Zn2ZrF8 (C2/m)

The starting structure is a calculated one from the Alexandria database (agm003514481).

VASP relaxed the cell in HSE06, with PBE PAW potentials (F, Zn, Zr_sv), a 520 eV cutoff, Gaussian smearing of 0.02 eV, 25% exact exchange screened at 0.2 1/Å, Pulay mixing, and energies, forces and stresses corrected to twice the k-points along each axis by r2SCAN's change. A copy was also relaxed with r2SCAN (VASP) and the machine-learned potential PET-MAD-S 1.6.

Computing times, on virtual CPUs of a shared AMD EPYC server
Method | k-points | One run
HSE06 (VASP) | 2×2×3 | 9 min on 2 CPUs
r2SCAN (VASP) | 5×5×6 | 3.7 min on 4 CPUs
SCAN+rVV10 (VASP) | 5×5×6 | 6.7 min on 2 CPUs
PET-MAD-S 1.6 | n/a | under 1 s on 1 CPU
One run is the wall time to compute the 11-atom cell from scratch, at fixed geometry with those k-points, plus any analysis of its bands, orbitals and charges, which differs between methods. Semilocal runs correct the energies, forces and stresses of HSE06 (VASP) for a coarse k-mesh, and a single run's time leaves them out.

The HSE06 k-mesh is coarse, which can put its gap about 0.1 eV off.

The crystal is monoclinic (C2/m). Its primitive cell in POSCAR format:
Zn2ZrF8
1.0
4.7424 -3.5123 0.0408
4.7424 3.5123 0.0408
-0.2514 0 4.3081
F Zn Zr
8 2 1
Direct
0.1737 0.1737 0.7485
0.8263 0.8263 0.2515
0.406 0.406 0.245
0.594 0.594 0.755
0.8889 0.3076 0.2446
0.1111 0.6924 0.7554
0.6924 0.1111 0.7554
0.3076 0.8889 0.2446
0.3809 0.3809 0.7254
0.6191 0.6191 0.2746
0 0 0

At 0 K, PBEsol in the program GPAW finds no imaginary vibration at the zone centre.

Property | HSE06 | r2SCAN | PET-MAD-S 1.6
Band gap (eV) | 7.02 | 5.31 | n/a
Formation energy (eV/atom) | −3.090 | −3.193 | −3.207
Volume per atom (Å³) | 13.05 | 12.69 | 12.72
Bulk modulus (GPa) | n/a | n/a | 70
Harmonic-mean electron mass (m_e) | n/a | 0.869 | n/a
Harmonic-mean hole mass (m_e) | n/a | 2.64 | n/a

In HSE06 the gap is indirect; the conduction edge is mainly Zr d and Zn s.